Relaxed structures: Pb2AsTaO6

In Pb2AsTaO6, every Ta atom was replaced by V or Nb. Each began in the structure of Pb2AsTaO6, and the atoms and the lattice relaxed within its symmetry.

Pb2AsTaO6 (Pmm2), unstable to distortion according to a learned potential, relaxed in PBEsol (VASP):
{"group": "Pmm2", "cell": {"a": 4.028, "b": 8.2, "c": 4.33}, "sites": [["As", "1d", 0.5, 0.5, 0.4281], ["O", "1a", 0, 0, 0.4921], ["O", "1b", 0, 0.5, 0.4985], ["O", "1c", 0.5, 0, 0.9965], ["O", "1d", 0.5, 0.5, 0.0191], ["O", "2h", 0.5, 0.2324, 0.5235], ["Pb", "2g", 0, 0.2746, 0.8583], ["Ta", "1c", 0.5, 0, 0.4217]]}

Pb2AsVO6 (Pmm2), held on the lattice of Pb2AsTaO6, spin-polarized, relaxed in PBEsol (VASP):
{"group": "Pmm2", "cell": {"a": 4.027, "b": 8.199, "c": 4.33}, "sites": [["As", "1d", 0.5, 0.5, 0.4141], ["O", "1a", 0, 0, 0.5101], ["O", "1b", 0, 0.5, 0.4953], ["O", "1c", 0.5, 0, 0.0386], ["O", "1d", 0.5, 0.5, 0.0161], ["O", "2h", 0.5, 0.2193, 0.5264], ["Pb", "2g", 0, 0.2559, 0.8372], ["V", "1c", 0.5, 0, 0.4184]]}
